Relaxed structures: ScGe3

One point defect at a time was put into ScGe3: Sc vacancy; Ge-on-Sc antisite; Ge vacancy (site 2 of 3). The perfect cell has 32 atoms. Its lattice was held, and the atoms relaxed.

A neutral Sc vacancy in ScGe3 (Cmcm), 32-atom cell, relaxed in r2SCAN:
31
Lattice="-7.7533 0 0 3.8766 0 -7.6577 1.9383 -9.9593 3.8289" pbc="T T T"
Ge -1.938 -0.774 -6.701
Ge 1.938 -0.776 -6.701
Ge 1.939 -6.255 -4.852
Ge -1.937 -6.222 -4.779
Ge -1.939 -3.715 -4.787
Ge 1.94 -3.709 -4.793
Sc -3.88 -1.604 -4.785
Sc 0.002 -1.595 -4.796
Sc -1.942 -8.364 -2.913
Ge 0 -6.263 -2.872
Ge 3.877 -6.254 -2.872
Ge -3.877 -3.755 -2.872
Ge 0 -3.756 -2.872
Ge -5.798 -0.797 -2.871
Ge -1.955 -0.797 -2.872
Sc 1.942 -8.364 -2.83
Ge 1.937 -6.222 -0.964
Ge -5.815 -3.715 -0.956
Ge -1.94 -3.709 -0.95
Sc -3.874 -1.604 -0.958
Ge -0.085 -9.118 -0.921
Ge 3.966 -9.118 -0.916
Ge -1.939 -6.255 -0.892
Sc -0.002 -1.595 -0.948
Sc 1.938 -8.356 0.957
Ge -3.814 -6.273 0.961
Ge -0.062 -6.273 0.953
Ge -3.886 -3.745 0.959
Ge 0.009 -3.745 0.956
Ge -3.791 -9.118 2.835
Ge -0.089 -9.118 2.831

A neutral Sc vacancy in ScGe3 (Cmcm), 32-atom cell, relaxed in PBEsol:
31
Lattice="-7.7139 0 0 3.857 0 -7.6356 1.9285 -9.7575 3.8178" pbc="T T T"
Ge -1.928 -0.77 -6.681
Ge 1.928 -0.786 -6.681
Ge 1.929 -6.203 -4.828
Ge -1.928 -6.128 -4.77
Ge -1.927 -3.609 -4.778
Ge 1.929 -3.628 -4.779
Sc -3.859 -1.534 -4.778
Sc 0.001 -1.517 -4.78
Sc -1.933 -8.238 -2.913
Ge 0 -6.154 -2.863
Ge 3.857 -6.151 -2.863
Ge -3.857 -3.639 -2.863
Ge 0 -3.631 -2.863
Ge -5.762 -0.831 -2.863
Ge -1.952 -0.831 -2.864
Sc 1.933 -8.238 -2.813
Ge 1.928 -6.128 -0.957
Ge -3.749 -8.879 -0.894
Ge -0.109 -8.871 -0.895
Ge -1.929 -6.203 -0.899
Ge -5.787 -3.609 -0.949
Ge -1.929 -3.628 -0.948
Sc -3.855 -1.534 -0.948
Sc -0.001 -1.517 -0.947
Sc 1.928 -8.229 0.954
Ge -3.791 -6.194 0.958
Ge -0.066 -6.194 0.951
Ge -3.862 -3.641 0.958
Ge 0.005 -3.641 0.951
Ge -3.748 -8.871 2.804
Ge -0.108 -8.879 2.803

A neutral Ge-on-Sc antisite in ScGe3 (Cmcm), 32-atom cell, relaxed in r2SCAN:
32
Lattice="-7.7533 0 0 3.8766 0 -7.6577 1.9383 -9.9593 3.8289" pbc="T T T"
Ge -1.938 -0.806 -6.701
Ge 1.938 -0.808 -6.701
Ge -1.934 -6.201 -4.772
Ge 1.934 -6.176 -4.841
Ge -1.941 -3.705 -4.787
Ge 1.939 -3.673 -4.792
Sc -3.876 -1.59 -4.776
Sc -0.002 -1.605 -4.827
Sc -1.942 -8.323 -2.854
Sc 1.942 -8.323 -2.889
Ge 0 -6.237 -2.872
Ge 3.877 -6.226 -2.872
Ge -3.877 -3.731 -2.872
Ge 0 -3.735 -2.872
Ge -5.868 -0.871 -2.871
Ge -1.885 -0.871 -2.873
Ge 0.025 -9.125 -0.963
Ge 3.851 -9.129 -0.96
Ge 1.934 -6.201 -0.971
Ge -5.812 -3.705 -0.956
Ge -1.939 -3.673 -0.951
Sc -3.877 -1.59 -0.968
Ge -1.934 -6.176 -0.902
Sc 0.002 -1.605 -0.916
Ge -3.894 -3.718 0.948
Ge -1.938 -8.817 0.957
Sc 1.938 -8.305 0.957
Ge -3.821 -6.225 0.959
Ge -0.056 -6.225 0.955
Ge 0.017 -3.718 0.966
Ge -3.901 -9.125 2.877
Ge 0.025 -9.129 2.874

A neutral Ge-on-Sc antisite in ScGe3 (Cmcm), 32-atom cell, relaxed in PBEsol:
32
Lattice="-7.7139 0 0 3.857 0 -7.6356 1.9285 -9.7575 3.8178" pbc="T T T"
Ge -1.928 -0.818 -6.681
Ge 1.928 -0.832 -6.681
Ge -1.927 -6.109 -4.76
Ge 1.927 -6.111 -4.821
Ge -1.932 -3.602 -4.775
Ge 1.93 -3.587 -4.781
Sc -3.856 -1.511 -4.761
Sc -0.003 -1.526 -4.807
Sc 1.933 -8.198 -2.88
Ge 0 -6.133 -2.863
Ge 3.857 -6.122 -2.863
Ge -3.857 -3.615 -2.863
Ge 0 -3.619 -2.863
Ge -5.834 -0.906 -2.863
Ge -1.88 -0.906 -2.863
Sc -1.933 -8.198 -2.847
Ge 0.018 -8.893 -0.953
Ge 3.838 -8.9 -0.953
Ge 1.927 -6.109 -0.967
Ge -5.781 -3.602 -0.952
Sc -3.857 -1.511 -0.966
Ge -1.927 -6.111 -0.905
Ge -1.93 -3.587 -0.946
Sc 0.003 -1.526 -0.919
Ge -3.868 -3.611 0.947
Ge -1.928 -8.609 0.954
Sc 1.928 -8.186 0.954
Ge -3.811 -6.141 0.957
Ge -0.046 -6.141 0.952
Ge 0.011 -3.611 0.961
Ge -3.875 -8.893 2.862
Ge 0.019 -8.9 2.862

A neutral Ge vacancy (site 2 of 3) in ScGe3 (Cmcm), 32-atom cell, relaxed in r2SCAN:
31
Lattice="-7.7533 0 0 3.8766 0 -7.6577 1.9383 -9.9593 3.8289" pbc="T T T"
Ge -1.954 -0.822 -6.683
Ge 1.954 -0.822 -6.718
Ge -1.906 -6.252 -4.802
Ge 1.905 -6.25 -4.808
Ge -1.995 -3.759 -4.82
Ge 1.994 -3.754 -4.819
Sc -0.003 -1.635 -4.791
Sc -3.873 -1.545 -4.74
Ge 0.002 -6.238 -2.984
Sc -1.938 -8.354 -2.872
Sc 1.938 -8.342 -2.872
Ge -3.879 -3.741 -2.891
Ge 0.002 -3.741 -2.852
Ge -5.815 -0.834 -2.872
Ge -1.938 -0.812 -2.872
Ge -3.879 -6.238 -2.76
Ge 3.875 -9.136 -0.968
Sc -3.873 -1.635 -0.952
Sc -0.003 -1.545 -1.003
Ge 0.004 -9.092 -0.933
Ge -1.971 -6.252 -0.941
Ge 1.972 -6.25 -0.935
Ge -1.882 -3.759 -0.923
Ge 1.883 -3.754 -0.924
Sc -1.983 -8.386 0.959
Sc 1.983 -8.386 0.955
Ge -3.877 -6.248 0.957
Ge -3.877 -3.747 0.957
Ge 0 -3.531 0.957
Ge -0.004 -9.092 2.847
Ge -3.875 -9.136 2.882

A neutral Ge vacancy (site 2 of 3) in ScGe3 (Cmcm), 32-atom cell, relaxed in PBEsol:
31
Lattice="-7.7139 0 0 3.857 0 -7.6356 1.9285 -9.7575 3.8178" pbc="T T T"
Ge -1.951 -0.852 -6.667
Ge 1.951 -0.852 -6.696
Ge -1.97 -6.151 -4.811
Ge 1.97 -6.151 -4.811
Ge -1.968 -3.646 -4.79
Ge 1.968 -3.643 -4.789
Sc -0.002 -1.55 -4.778
Sc -3.855 -1.485 -4.734
Ge 0.003 -6.144 -2.996
Sc -1.928 -8.222 -2.863
Sc 1.928 -8.22 -2.863
Ge -3.859 -3.637 -2.871
Ge 0.002 -3.637 -2.856
Ge -5.785 -0.848 -2.863
Ge -1.928 -0.825 -2.863
Ge -3.86 -6.144 -2.731
Ge 3.858 -8.904 -0.965
Sc -0.002 -1.485 -0.993
Ge 0.001 -8.861 -0.935
Ge -1.887 -6.151 -0.915
Ge 1.887 -6.151 -0.916
Ge -1.889 -3.646 -0.937
Ge 1.889 -3.643 -0.938
Sc -3.855 -1.55 -0.949
Sc -1.964 -8.252 0.958
Sc 1.964 -8.252 0.951
Ge -3.857 -6.151 0.954
Ge -3.857 -3.646 0.954
Ge 0 -3.517 0.954
Ge -0.001 -8.861 2.844
Ge -3.858 -8.904 2.874
